GaAlSb2 (I-42d)

This crystal was built from GaAlP2 (I-42d; itself made from GaP by substitution) by replacing P by Sb.

Method
We optimised the atoms and lattice with plane-wave PBEsol in VASP, keeping the symmetry. We then ran the hybrid HSE06@PBE (GPAW) on the result.

Computing times, on virtual CPUs of a shared Intel Xeon server
Method | k-points | One run
PBEsol (VASP) | 7×7×7 | not given
r2SCAN+rVV10 (VASP) | 7×7×7 | not given
HSE06@PBE (GPAW) | 4×4×4 | 10 min on 6 CPUs
One run is the wall time to compute the 8-atom cell from scratch, at fixed geometry with those k-points, plus any analysis of its bands, orbitals and charges, which differs between methods.

The thermal expansion is from quasi-harmonic theory to first order, for the perfect crystal. Against 85 measured crystals, PBEsol's mean coefficient was typically 8% off in insulators and 12% in metals, mostly too low, and one time in ten a quarter off or more. The phonons were computed in supercells, with k-meshes of their own. The learned potential's expansion is only a rough guide: typically 10% off PBEsol's, and at times a third or more.

Structure
The crystal is tetragonal (I-42d). Its primitive cell in JSON:
{"lattice_angstrom": [[-3.0716, 3.0716, 6.1422], [3.0716, -3.0716, 6.1422], [3.0716, 3.0716, -6.1422]], "species": ["Al", "Al", "Sb", "Sb", "Sb", "Sb", "Ga", "Ga"], "fractional": [[0.5, 0.5, 0.0], [0.25, 0.75, 0.5], [0.875, 0.3721, 0.9971], [0.6279, 0.625, 0.5029], [0.375, 0.8779, 0.0029], [0.1221, 0.125, 0.4971], [0.0, 0.0, 0.0], [0.75, 0.25, 0.5]]}

Stability
At 0 K, PBEsol finds no imaginary vibration at the zone centre.

Properties
Band gap (eV): PBEsol gives 0.73, HSE06@PBE gives 1.35
Formation energy (eV/atom): PBEsol gives −0.113
Volume per atom (Å³): PBEsol gives 28.98
Mean linear thermal expansion coefficient at 300 K (10⁻⁶/K): PBEsol gives 4.65

In PBEsol the gap is direct; the valence edge is mainly Sb p; the conduction edge is mainly Sb s and Ga s.